Relaxed structures: YNbO4

Hydrostatic pressure was applied to YNbO4. The atoms and the lattice relaxed at each pressure.

YNbO4 (Cmmm), at 2.5 GPa, relaxed in PBE (VASP):
{"group": "Cmmm", "cell": {"a": 6.916, "b": 7.122, "c": 3.233}, "sites": [["Nb", "2d", 0, 0, 0.5], ["O", "4h", 0.2189, 0.5, 0.5], ["O", "4i", 0, 0.1785, 0], ["Y", "2b", 0, 0.5, 0]]}

YNbO4 (Cmmm), at 5 GPa, relaxed in PBE (VASP):
{"group": "Cmmm", "cell": {"a": 6.887, "b": 7.074, "c": 3.223}, "sites": [["Nb", "2d", 0, 0, 0.5], ["O", "4h", 0.2187, 0.5, 0.5], ["O", "4i", 0, 0.1791, 0], ["Y", "2b", 0, 0.5, 0]]}

YNbO4 (Cmmm), at 7.5 GPa, relaxed in PBE (VASP):
{"group": "Cmmm", "cell": {"a": 6.86, "b": 7.03, "c": 3.215}, "sites": [["Nb", "2d", 0, 0, 0.5], ["O", "4h", 0.2185, 0.5, 0.5], ["O", "4i", 0, 0.1796, 0], ["Y", "2b", 0, 0.5, 0]]}
